Computed properties of Mg2ScZn (F-43m)

The starting structure is a calculated one from the Open Quantum Materials Database.

We optimised the atoms and lattice with plane-wave r2SCAN in our DFT code, keeping the symmetry. For comparison we relaxed it with PBEsol (our DFT code).

Computing times, on virtual CPUs of a shared AMD EPYC server
Method | k-points | One run
r2SCAN (our DFT code) | 10×10×10 | 28 s on 1 CPU
PBEsol (our DFT code) | 10×10×10 | 16 s on 1 CPU
MS2 (GPAW) | 10×10×10 | not given
HSE06 (our DFT code) | 8×8×8 | 29 s on 4 CPUs
HISS+SOC (our DFT code) | 8×8×8 | 1.9 min on 12 CPUs
One run is the wall time to compute the 4-atom cell from scratch, at fixed geometry with those k-points, plus any analysis of its bands, orbitals and charges, which differs between methods.

The plasma energy is the unscreened one, from the bands' slopes on the Fermi surface, which was sampled on a fine grid of its own, and not on the k-mesh. It is not the plasmon's energy, which is shifted by transitions between bands. Among metals that have been measured, Drude fits to optical data mostly come within 10% of such values for simple and noble metals. They are up to about 40% lower for transition metals and their compounds, and lower still for strongly correlated ones. The resistivity is only the part that phonons cause in a perfect, ordered crystal, by the Boltzmann equation with harmonic phonons and no thermal expansion. ABINIT's is scaled to our DFT code's PBEsol plasma energy. In tests, half of 74 compounds measured 1.1 to 2 times r2SCAN's value, or 1.2 to 2.1 times PBEsol's, in part from their defects. A quarter measured more, carbides often several times as much, and a few about a third less than was computed.

data_Mg2ScZn
_symmetry_space_group_name_H-M 'F-43m'
_symmetry_Int_Tables_number 216
_cell_length_a 6.792
_cell_length_b 6.792
_cell_length_c 6.792
_cell_angle_alpha 90
_cell_angle_beta 90
_cell_angle_gamma 90
loop_
_atom_site_label
_atom_site_fract_x
_atom_site_fract_y
_atom_site_fract_z
Mg1 0 0 0.5
Mg2 0.25 0.25 0.25
Sc1 0 0 0
Zn1 0.25 0.25 0.75

Formation energy (eV/atom): r2SCAN gives −0.151, PBEsol gives −0.135
Volume per atom (Å³): r2SCAN gives 19.58, PBEsol gives 19.20
Resistivity from phonons at 300 K (mean over directions), in μΩ cm: r2SCAN gives 13.6, PBEsol gives 14.0
Drude plasma energy (mean over directions), in eV: r2SCAN gives 4.87, PBEsol gives 4.72

It has no band gap in r2SCAN. It has none in HSE06 or HISS+SOC either.

At 0 K, r2SCAN finds no imaginary vibration in a supercell of 108 atoms.